Relaxed structures: SnO2

Films of SnO2 with (001) faces were cut to different thicknesses. Each has the bulk's composition, and bare surfaces. The in-plane lattice was held at the bulk's, and all atoms relaxed.

The (001) surface of SnO2 (P42/mnm), 6.5 Å film, relaxed in PBE (VASP):
12
Lattice="4.8319 0 0 0 4.8319 0 0 0 17.864" pbc="T T F"
O 3.785 1.047 6.342
O 1.047 3.785 6.342
Sn 2.416 2.416 6.808
Sn 0 0 7.841
O 1.429 1.429 8.253
O 3.402 3.402 8.253
O 3.845 0.986 9.611
O 0.986 3.845 9.611
Sn 2.416 2.416 10.023
Sn 0 0 11.056
O 1.369 1.369 11.522
O 3.463 3.463 11.522

The (001) surface of SnO2 (P42/mnm), 8.1 Å film, relaxed in PBE (VASP):
15
Lattice="4.8319 0 0 0 4.8319 0 0 0 19.4853" pbc="T T F"
O 3.808 1.024 6.375
O 1.024 3.808 6.375
Sn 2.416 2.416 6.653
Sn 0 0 8.025
O 1.452 1.452 8.158
O 3.38 3.38 8.158
O 3.898 0.933 9.743
Sn 2.416 2.416 9.743
O 0.933 3.898 9.743
O 1.452 1.452 11.327
O 3.38 3.38 11.327
Sn 0 0 11.46
Sn 2.416 2.416 12.832
O 3.808 1.024 13.111
O 1.024 3.808 13.111
